Relaxed structures: PbTiO2Te

In PbTiO2Te, every Pb atom was replaced by Ge or Ba. Each began in the structure of PbTiO2Te, and the atoms and the lattice relaxed within its symmetry.

BaTiO2Te (I4mm), held on the lattice of PbTiO2Te, relaxed in PBEsol:
{"group": "I4mm", "cell": {"a": 3.64, "c": 13.015}, "sites": [["Ba", "2a", 0, 0, 0.6441], ["O", "4b", 0, 0.5, 0.2768], ["Te", "2a", 0, 0, 0.97], ["Ti", "2a", 0, 0, 0.3324]]}
